Relaxed structures: Zn2SnGeAs4

Films of Zn2SnGeAs4 with (100) faces were cut to different thicknesses. Each has the bulk's composition, and bare surfaces. The in-plane lattice was held at the bulk's, and all atoms relaxed.

Zn2SnGeAs4 (I-4), relaxed in r2SCAN+D3(BJ):
{"group": "I-4", "cell": {"a": 5.737, "c": 11.432}, "sites": [["As", "8g", 0.2359, 0.7612, 0.1302], ["Ge", "2c", 0, 0.5, 0.25], ["Sn", "2b", 0, 0, 0.5], ["Zn", "2a", 0, 0, 0], ["Zn", "2d", 0, 0.5, 0.75]]}

The (100) surface of Zn2SnGeAs4 (I-4), 5.7 Å film, relaxed in HSE06:
16
Lattice="11.5091 0 0 0 5.7907 0 0 0 18.592" pbc="T T F"
As 6.71 0.561 6.281
As 5.105 4.794 7.152
Ge 3.093 0.341 7.692
Zn 6.178 2.47 7.668
Zn 8.146 0.227 8.174
Sn 10.494 3.505 8.714
As 7.765 3.791 9.113
As 4.3 1.899 9.186
As 10.054 0.997 9.406
As 2.011 4.895 9.479
Sn 4.739 5.182 9.878
Zn 2.392 2.669 10.418
Zn 0.423 0.426 10.924
Ge 8.848 2.554 10.9
As 10.86 3.892 11.441
As 0.955 2.335 12.311

The (100) surface of Zn2SnGeAs4 (I-4), 5.7 Å film, relaxed in PBEsol:
16
Lattice="11.4735 0 0 0 5.7453 0 0 0 18.592" pbc="T T F"
As 6.748 0.503 6.353
As 5.089 4.653 7.071
Ge 3.081 0.308 7.605
Zn 6.227 2.393 7.755
Zn 8.114 0.239 8.281
Sn 10.442 3.599 8.791
As 4.283 1.84 9.147
As 7.647 3.799 9.229
As 10.02 1.033 9.445
As 1.91 4.818 9.363
Sn 4.705 5.019 9.801
Zn 2.377 2.634 10.311
Zn 0.49 0.48 10.837
Ge 8.818 2.564 10.987
As 10.826 3.965 11.521
As 1.011 2.37 12.239

The (100) surface of Zn2SnGeAs4 (I-4), 5.7 Å film, relaxed in r2SCAN:
16
Lattice="11.4902 0 0 0 5.7663 0 0 0 18.592" pbc="T T F"
As 6.729 0.551 6.332
As 5.086 4.734 7.091
Ge 3.084 0.334 7.656
Zn 6.201 2.44 7.734
Zn 8.14 0.222 8.219
Sn 10.468 3.536 8.752
As 4.286 1.876 9.172
As 7.711 3.798 9.174
As 10.032 1.007 9.42
As 1.966 4.852 9.418
Sn 4.723 5.113 9.84
Zn 2.395 2.661 10.373
Zn 0.456 0.443 10.858
Ge 8.829 2.55 10.936
As 10.831 3.916 11.501
As 0.984 2.333 12.26

The (100) surface of Zn2SnGeAs4 (I-4), 5.7 Å film, relaxed in r2SCAN+D3(BJ):
16
Lattice="11.4324 0 0 0 5.7367 0 0 0 18.592" pbc="T T F"
As 6.688 0.543 6.315
As 5.044 4.701 7.078
Ge 3.056 0.338 7.669
Zn 6.169 2.428 7.723
Zn 8.106 0.237 8.197
Sn 10.436 3.544 8.755
As 4.281 1.858 9.193
As 7.666 3.792 9.165
As 9.997 1.01 9.399
As 1.949 4.813 9.427
Sn 4.72 5.061 9.837
Zn 2.39 2.631 10.395
Zn 0.453 0.441 10.869
Ge 8.772 2.53 10.923
As 10.76 3.904 11.514
As 0.972 2.325 12.277

The (100) surface of Zn2SnGeAs4 (I-4), 8.6 Å film, relaxed in HSE06:
24
Lattice="11.5091 0 0 0 5.7907 0 0 0 21.4643" pbc="T T F"
As 6.477 0.92 6.318
As 4.837 4.876 6.458
Zn 5.701 2.755 7.794
Sn 0.731 2.242 7.889
Zn 8.099 0.378 8.013
Ge 3.377 5.456 8.194
As 1.331 4.479 9.14
As 10.014 1.489 9.209
As 7.282 4.175 9.224
As 4.158 1.605 9.388
Sn 5.803 0 10.732
Zn 11.287 0 10.732
Zn 2.535 2.895 10.732
Ge 8.713 2.895 10.732
As 4.158 4.186 12.076
As 7.282 1.616 12.24
As 1.331 1.311 12.324
As 10.014 4.302 12.255
Ge 3.377 0.335 13.271
Zn 8.099 5.413 13.451
Sn 0.731 3.549 13.576
Zn 5.701 3.036 13.67
As 4.837 0.915 15.006
As 6.477 4.871 15.147

The (100) surface of Zn2SnGeAs4 (I-4), 8.6 Å film, relaxed in PBEsol:
24
Lattice="11.4735 0 0 0 5.7453 0 0 0 21.4643" pbc="T T F"
As 6.439 0.959 6.406
As 4.835 4.846 6.511
Zn 5.658 2.79 7.854
Zn 8.057 0.417 8.071
Sn 0.908 2.087 8.09
Ge 3.357 5.442 8.252
As 1.271 4.484 9.148
As 9.989 1.461 9.201
As 7.275 4.145 9.206
As 4.133 1.667 9.428
Sn 5.781 0 10.732
Zn 11.199 0 10.732
Zn 2.424 2.873 10.732
Ge 8.699 2.873 10.732
As 4.133 4.078 12.036
As 1.271 1.262 12.317
As 7.275 1.6 12.258
As 9.989 4.284 12.264
Ge 3.357 0.303 13.212
Sn 0.908 3.658 13.374
Zn 8.057 5.329 13.393
Zn 5.658 2.956 13.61
As 4.835 0.899 14.953
As 6.439 4.786 15.059

The (100) surface of Zn2SnGeAs4 (I-4), 8.6 Å film, relaxed in r2SCAN:
24
Lattice="11.4902 0 0 0 5.7663 0 0 0 21.4643" pbc="T T F"
As 6.473 0.928 6.358
As 4.838 4.846 6.486
Zn 5.699 2.751 7.829
Sn 0.705 2.255 7.858
Zn 8.085 0.392 8.044
Ge 3.35 5.455 8.193
As 10.001 1.466 9.216
As 7.283 4.157 9.213
As 1.327 4.454 9.173
As 4.151 1.618 9.393
Sn 5.794 0 10.732
Zn 11.283 0 10.732
Zn 2.531 2.883 10.732
Ge 8.705 2.883 10.732
As 4.151 4.148 12.071
As 10.001 4.301 12.248
As 1.327 1.312 12.291
As 7.283 1.609 12.252
Ge 3.35 0.312 13.271
Zn 8.085 5.374 13.42
Zn 5.699 3.015 13.635
Sn 0.705 3.511 13.606
As 4.838 0.92 14.978
As 6.473 4.839 15.106

The (100) surface of Zn2SnGeAs4 (I-4), 8.6 Å film, relaxed in r2SCAN+D3(BJ):
24
Lattice="11.4324 0 0 0 5.7367 0 0 0 21.4643" pbc="T T F"
As 6.445 0.923 6.358
As 4.813 4.813 6.488
Sn 0.652 2.279 7.794
Zn 5.676 2.731 7.842
Zn 8.051 0.393 8.046
Ge 3.329 5.425 8.192
As 9.955 1.455 9.219
As 7.254 4.135 9.213
As 1.318 4.42 9.176
As 4.135 1.606 9.4
Sn 5.778 0 10.732
Zn 11.244 0 10.732
Zn 2.526 2.868 10.732
Ge 8.668 2.868 10.732
As 4.135 4.131 12.064
As 9.955 4.282 12.245
As 1.318 1.317 12.289
As 7.254 1.602 12.252
Ge 3.329 0.312 13.273
Zn 8.051 5.344 13.418
Zn 5.676 3.005 13.622
Sn 0.652 3.458 13.67
As 4.813 0.924 14.976
As 6.445 4.813 15.106

The (100) surface of Zn2SnGeAs4 (I-4), 11.5 Å film, relaxed in HSE06:
32
Lattice="11.5091 0 0 0 5.7907 0 0 0 24.3365" pbc="T T F"
As 6.597 0.867 6.285
As 4.911 4.873 6.467
Zn 5.824 2.721 7.727
Sn 10.816 3.768 7.844
Zn 8.216 0.405 8.006
Ge 3.429 5.538 8.147
As 10.072 1.545 9.229
As 7.344 4.162 9.206
As 1.572 4.318 9.162
As 4.281 1.638 9.347
Zn 0.068 0.011 10.578
Sn 5.825 5.771 10.693
Ge 8.677 2.853 10.771
Zn 2.856 2.956 10.841
As 10.09 4.384 12.047
As 1.495 1.375 12.091
As 7.249 1.52 12.246
As 4.336 4.303 12.29
Zn 8.61 5.73 13.496
Ge 2.922 0.043 13.566
Sn 0.07 2.915 13.644
Zn 5.823 2.884 13.759
As 10.036 1.258 14.989
As 4.317 1.35 15.107
As 1.59 4.524 15.131
As 7.326 4.368 15.175
Ge 9.184 3.148 16.189
Zn 2.461 2.491 16.33
Sn 5.061 4.918 16.493
Zn 0.069 0.175 16.61
As 10.666 3.813 17.87
As 0.842 2.028 18.052

The (100) surface of Zn2SnGeAs4 (I-4), 11.5 Å film, relaxed in PBEsol:
32
Lattice="11.4735 0 0 0 5.7453 0 0 0 24.3365" pbc="T T F"
As 6.632 0.838 6.388
As 4.964 4.794 6.557
Zn 5.86 2.7 7.786
Sn 10.597 3.91 8.022
Zn 8.25 0.392 8.085
Ge 3.435 5.512 8.201
As 7.351 4.118 9.229
As 1.557 4.272 9.153
As 10.054 1.541 9.279
As 4.28 1.697 9.36
Zn 0.062 5.711 10.56
Sn 5.796 5.733 10.699
Ge 8.636 2.801 10.837
Zn 2.817 2.958 10.824
As 1.455 1.37 12.013
As 10.041 4.385 12.061
As 7.192 1.502 12.324
As 4.305 4.233 12.276
Ge 2.899 0.072 13.5
Zn 8.554 5.66 13.512
Sn 0.059 2.885 13.637
Zn 5.799 2.907 13.776
As 10.017 1.176 14.976
As 4.317 1.331 15.057
As 1.615 4.5 15.108
As 7.294 4.346 15.183
Ge 9.172 3.106 16.136
Zn 2.513 2.481 16.252
Sn 4.86 4.708 16.314
Zn 0.123 0.172 16.55
As 10.701 3.824 17.78
As 0.895 2.035 17.948

The (100) surface of Zn2SnGeAs4 (I-4), 11.5 Å film, relaxed in r2SCAN:
32
Lattice="11.4902 0 0 0 5.7663 0 0 0 24.3365" pbc="T T F"
As 6.607 0.863 6.346
As 4.922 4.836 6.508
Zn 5.833 2.709 7.772
Sn 10.798 3.743 7.84
Zn 8.215 0.391 8.054
Ge 3.401 5.536 8.145
As 10.058 1.525 9.245
As 7.337 4.14 9.214
As 1.561 4.305 9.18
As 4.268 1.651 9.352
Zn 0.056 0.001 10.577
Sn 5.808 5.75 10.705
Ge 8.661 2.832 10.787
Zn 2.844 2.949 10.833
As 10.064 4.386 12.048
As 1.487 1.369 12.059
As 7.232 1.514 12.278
As 4.319 4.264 12.288
Ge 2.916 0.051 13.55
Zn 8.59 5.7 13.504
Sn 0.063 2.899 13.631
Zn 5.801 2.882 13.76
As 10.014 1.232 14.984
As 4.313 1.358 15.092
As 1.592 4.509 15.122
As 7.306 4.344 15.156
Ge 9.146 3.113 16.191
Zn 2.47 2.492 16.283
Sn 5.053 4.907 16.496
Zn 0.088 0.174 16.564
As 10.667 3.814 17.828
As 0.862 2.02 17.991

The (100) surface of Zn2SnGeAs4 (I-4), 11.5 Å film, relaxed in r2SCAN+D3(BJ):
32
Lattice="11.4324 0 0 0 5.7367 0 0 0 24.3365" pbc="T T F"
As 6.572 0.867 6.355
As 4.889 4.809 6.518
Zn 5.8 2.699 7.791
Sn 10.78 3.677 7.796
Zn 8.167 0.397 8.068
Ge 3.368 5.512 8.15
As 7.299 4.119 9.221
As 1.545 4.277 9.193
As 10.016 1.509 9.251
As 4.241 1.645 9.364
Zn 0.057 0.001 10.59
Sn 5.779 5.721 10.708
Ge 8.623 2.818 10.786
Zn 2.827 2.937 10.844
As 10.016 4.364 12.048
As 1.481 1.359 12.065
As 7.197 1.509 12.272
As 4.299 4.241 12.289
Zn 8.543 5.668 13.493
Ge 2.907 0.051 13.551
Sn 0.063 2.884 13.628
Zn 5.773 2.867 13.746
As 9.957 1.224 14.973
As 4.299 1.359 15.086
As 7.262 4.328 15.143
As 1.583 4.486 15.116
Ge 9.085 3.093 16.187
Zn 2.451 2.471 16.268
Zn 0.083 0.17 16.546
Sn 5.064 4.928 16.541
As 10.606 3.796 17.818
As 0.856 2.001 17.982

The (100) surface of Zn2SnGeAs4 (I-4), 14.4 Å film, relaxed in HSE06:
40
Lattice="11.5091 0 0 0 5.7907 0 0 0 27.2088" pbc="T T F"
As 6.598 0.883 6.285
As 4.909 4.893 6.449
Zn 5.805 2.736 7.717
Sn 10.796 3.785 7.829
Zn 8.214 0.413 8.011
Ge 3.438 5.541 8.142
As 1.565 4.311 9.128
As 10.077 1.565 9.227
As 7.321 4.168 9.198
As 4.283 1.644 9.35
Zn 0.078 0.001 10.558
Sn 5.835 5.788 10.702
Zn 2.8 2.922 10.821
Ge 8.66 2.869 10.758
As 10.076 4.406 12.025
As 1.472 1.34 12.127
As 4.279 4.314 12.226
As 7.307 1.501 12.257
Ge 2.905 0 13.604
Zn 8.739 0 13.604
Zn 5.765 2.895 13.604
Sn 11.502 2.895 13.604
As 4.279 1.477 14.983
As 7.307 4.289 14.952
As 1.472 4.451 15.082
As 10.076 1.384 15.183
Zn 2.8 2.869 16.387
Sn 5.835 0.002 16.507
Ge 8.66 2.921 16.451
Zn 0.078 5.789 16.651
As 4.283 4.147 17.859
As 7.321 1.622 18.011
As 10.077 4.226 17.981
As 1.565 1.48 18.081
Ge 3.438 0.25 19.066
Zn 8.214 5.378 19.198
Sn 10.796 2.006 19.38
Zn 5.805 3.055 19.492
As 4.909 0.898 20.76
As 6.598 4.908 20.923

The (100) surface of Zn2SnGeAs4 (I-4), 14.4 Å film, relaxed in PBEsol:
40
Lattice="11.4735 0 0 0 5.7453 0 0 0 27.2088" pbc="T T F"
As 6.644 0.859 6.397
As 4.97 4.821 6.54
Zn 5.839 2.717 7.781
Sn 10.592 3.928 8.016
Zn 8.26 0.398 8.1
Ge 3.455 5.512 8.206
As 1.555 4.271 9.133
As 7.32 4.13 9.226
As 10.069 1.569 9.29
As 4.284 1.705 9.375
Zn 0.09 5.717 10.555
Sn 5.801 0.003 10.719
Ge 8.618 2.83 10.825
Zn 2.754 2.912 10.82
As 10.036 4.414 12.036
As 1.452 1.321 12.097
As 4.235 4.248 12.224
As 7.255 1.482 12.331
Ge 2.881 0 13.604
Zn 8.712 0 13.604
Zn 5.703 2.873 13.604
Sn 11.456 2.873 13.604
As 7.255 4.264 14.878
As 4.235 1.497 14.985
As 1.452 4.424 15.112
As 10.036 1.332 15.172
Zn 2.754 2.833 16.388
Ge 8.618 2.915 16.384
Sn 5.801 5.743 16.49
Zn 0.09 0.028 16.654
As 4.284 4.041 17.834
As 10.069 4.176 17.918
As 7.32 1.616 17.983
As 1.555 1.475 18.076
Ge 3.455 0.233 19.003
Zn 8.26 5.348 19.108
Sn 10.592 1.818 19.193
Zn 5.839 3.028 19.428
As 4.97 0.925 20.668
As 6.644 4.886 20.812

The (100) surface of Zn2SnGeAs4 (I-4), 14.4 Å film, relaxed in r2SCAN:
40
Lattice="11.4902 0 0 0 5.7663 0 0 0 27.2088" pbc="T T F"
As 6.609 0.88 6.345
As 4.922 4.854 6.493
Zn 5.817 2.722 7.767
Sn 10.781 3.763 7.829
Zn 8.213 0.402 8.06
Ge 3.415 5.534 8.146
As 10.064 1.548 9.246
As 7.315 4.149 9.209
As 1.555 4.298 9.154
As 4.271 1.657 9.359
Zn 0.07 5.765 10.56
Sn 5.816 5.766 10.718
Zn 2.791 2.911 10.822
Ge 8.648 2.856 10.777
As 10.057 4.413 12.03
As 1.464 1.334 12.109
As 4.259 4.276 12.234
As 7.291 1.498 12.286
Ge 2.89 0 13.604
Zn 8.72 0 13.604
Zn 5.747 2.883 13.604
Sn 11.478 2.883 13.604
As 7.291 4.268 14.923
As 4.259 1.49 14.975
As 1.464 4.433 15.1
As 10.057 1.354 15.179
Zn 2.791 2.855 16.387
Ge 8.648 2.91 16.431
Sn 5.816 0.001 16.49
Zn 0.07 0.001 16.649
As 4.271 4.11 17.85
As 7.315 1.617 17.999
As 10.064 4.218 17.963
As 1.555 1.468 18.054
Ge 3.415 0.233 19.062
Zn 8.213 5.364 19.148
Sn 10.781 2.003 19.38
Zn 5.817 3.044 19.442
As 4.922 0.912 20.716
As 6.609 4.886 20.863

The (100) surface of Zn2SnGeAs4 (I-4), 14.4 Å film, relaxed in r2SCAN+D3(BJ):
40
Lattice="11.4324 0 0 0 5.7367 0 0 0 27.2088" pbc="T T F"
As 6.574 0.883 6.362
As 4.889 4.827 6.509
Zn 5.783 2.711 7.792
Sn 10.759 3.698 7.793
Zn 8.162 0.41 8.085
Ge 3.383 5.508 8.158
As 7.277 4.128 9.223
As 1.54 4.269 9.172
As 10.019 1.533 9.262
As 4.244 1.649 9.378
Zn 0.07 5.735 10.577
Sn 5.789 0 10.73
Ge 8.608 2.843 10.786
Zn 2.774 2.899 10.839
As 10.008 4.393 12.036
As 1.457 1.325 12.116
As 4.241 4.253 12.24
As 7.257 1.491 12.292
Ge 2.879 0 13.604
Zn 8.678 0 13.604
Zn 5.721 2.868 13.604
Sn 11.42 2.868 13.604
As 7.257 4.245 14.917
As 4.241 1.484 14.969
As 1.457 4.412 15.093
As 10.008 1.344 15.173
Zn 2.774 2.838 16.37
Ge 8.608 2.894 16.422
Sn 5.789 0 16.478
Zn 0.07 0.002 16.632
As 4.244 4.088 17.831
As 10.019 4.204 17.947
As 1.54 1.468 18.037
As 7.277 1.609 17.985
Ge 3.383 0.228 19.051
Zn 8.162 5.327 19.124
Sn 10.759 2.039 19.416
Zn 5.783 3.026 19.417
As 4.889 0.909 20.7
As 6.574 4.854 20.847
